Relaxed structures: NaLiS2

Biaxial strain was applied to NaLiS2 in the (0001) plane. Positive strain is tensile. The atoms and the rest of the lattice relaxed, so that the only stress is the imposed one.

NaLiS2 (P63/mmc), +0.75% biaxial strain in the (0001) plane, relaxed in PBE (GPAW):
{"group": "P6_3/mmc", "cell": {"a": 4.212, "c": 10.478}, "sites": [["Li", "2c", "1/3", "2/3", 0.25], ["Na", "2a", 0, 0, 0], ["S", "4f", "1/3", "2/3", 0.6476]]}

NaLiS2 (P63/mmc), +1.5% biaxial strain in the (0001) plane, relaxed in PBE (GPAW):
{"group": "P6_3/mmc", "cell": {"a": 4.243, "c": 10.444}, "sites": [["Li", "2c", "1/3", "2/3", 0.25], ["Na", "2a", 0, 0, 0], ["S", "4f", "1/3", "2/3", 0.6472]]}

NaLiS2 (P63/mmc), +2.25% biaxial strain in the (0001) plane, relaxed in PBE (GPAW):
{"group": "P6_3/mmc", "cell": {"a": 4.275, "c": 10.411}, "sites": [["Li", "2c", "1/3", "2/3", 0.25], ["Na", "2a", 0, 0, 0], ["S", "4f", "1/3", "2/3", 0.6468]]}

NaLiS2 (P63/mmc), +2.25% biaxial strain in the (0001) plane, other dimensions held, relaxed in PBE (GPAW):
{"group": "P6_3/mmc", "cell": {"a": 4.275, "c": 10.514}, "sites": [["Li", "2c", "1/3", "2/3", 0.25], ["Na", "2a", 0, 0, 0], ["S", "4f", "1/3", "2/3", 0.6477]]}
